Relaxed structures: PdCl2

In PdCl2, every Pd atom was replaced by Ni or Cu. Each began in the structure of PdCl2, and the atoms and the lattice relaxed within its symmetry.

PdCl2 (P21/c), relaxed in r2SCAN+rVV10 (our DFT code):
{"group": "P2_1/c", "cell": {"a": 5.517, "b": 3.829, "c": 6.456, "beta": 107.58}, "sites": [["Cl", "4e", 0.2576, 0.7438, 0.3146], ["Pd", "2a", 0, 0, 0]]}

PdCl2 (P21/c), relaxed in optPBE-vdW (VASP):
{"group": "P2_1/c", "cell": {"a": 5.568, "b": 4.036, "c": 6.525, "beta": 107.28}, "sites": [["Cl", "4e", 0.2538, 0.7486, 0.8151], ["Pd", "2a", 0, 0, 0]]}

PdCl2 (P21/c), relaxed in LDA (SIESTA):
{"group": "P2_1/c", "cell": {"a": 5.331, "b": 3.607, "c": 6.407, "beta": 107.24}, "sites": [["Cl", "4e", 0.2687, 0.7441, 0.8185], ["Pd", "2a", 0, 0, 0]]}

NiCl2 (P21/c), relaxed in r2SCAN+rVV10 (our DFT code):
{"group": "P2_1/c", "cell": {"a": 5.302, "b": 3.85, "c": 5.947, "beta": 99.34}, "sites": [["Cl", "4e", 0.2336, 0.6637, 0.8196], ["Ni", "2a", 0, 0, 0]]}

NiCl2 (P21/c), relaxed in rVV10 (our DFT code) (doubtful: it relaxed to a cell whose proportions differ from the given one's by over 8%):
{"group": "P2_1/c", "cell": {"a": 5.114, "b": 4.068, "c": 6.014, "beta": 98.65}, "sites": [["Cl", "4e", 0.2382, 0.6649, 0.8191], ["Ni", "2a", 0, 0, 0]]}

NiCl2 (P21/c), relaxed in optPBE-vdW (VASP):
{"group": "P2_1/c", "cell": {"a": 5.277, "b": 4.063, "c": 6.028, "beta": 98.82}, "sites": [["Cl", "4e", 0.2318, 0.6681, 0.8178], ["Ni", "2a", 0, 0, 0]]}

CuCl2 (P21/c), spin-polarized, relaxed in r2SCAN+rVV10 (our DFT code):
{"group": "P2_1/c", "cell": {"a": 5.628, "b": 3.669, "c": 5.981, "beta": 94.07}, "sites": [["Cl", "4e", 0.2347, 0.5837, 0.8248], ["Cu", "2a", 0, 0, 0]]}

CuCl2 (P21/c), spin-polarized, relaxed in rVV10 (our DFT code):
{"group": "P2_1/c", "cell": {"a": 5.518, "b": 3.783, "c": 6.099, "beta": 94.26}, "sites": [["Cl", "4e", 0.2415, 0.5943, 0.8235], ["Cu", "2a", 0, 0, 0]]}

CuCl2 (P21/c), spin-polarized, relaxed in optPBE-vdW (VASP):
{"group": "P2_1/c", "cell": {"a": 5.648, "b": 3.799, "c": 6.113, "beta": 94.34}, "sites": [["Cl", "4e", 0.236, 0.5972, 0.8226], ["Cu", "2a", 0, 0, 0]]}

NiCl2 (P21/c), held on the lattice of PdCl2, relaxed in r2SCAN+rVV10 (our DFT code):
{"group": "P2_1/c", "cell": {"a": 5.518, "b": 3.83, "c": 6.456, "beta": 107.64}, "sites": [["Cl", "4e", 0.2304, 0.7468, 0.3087], ["Ni", "2a", 0, 0, 0]]}

NiCl2 (P21/c), held on the lattice of PdCl2, relaxed in rVV10 (our DFT code):
{"group": "P2_1/c", "cell": {"a": 5.436, "b": 3.973, "c": 6.554, "beta": 107.36}, "sites": [["Cl", "4e", 0.2335, 0.7457, 0.8098], ["Ni", "2a", 0, 0, 0]]}

NiCl2 (P21/c), held on the lattice of PdCl2, relaxed in optPBE-vdW (VASP):
{"group": "P2_1/c", "cell": {"a": 5.563, "b": 4.038, "c": 6.524, "beta": 107.12}, "sites": [["Cl", "4e", 0.2264, 0.7481, 0.8078], ["Ni", "2a", 0, 0, 0]]}
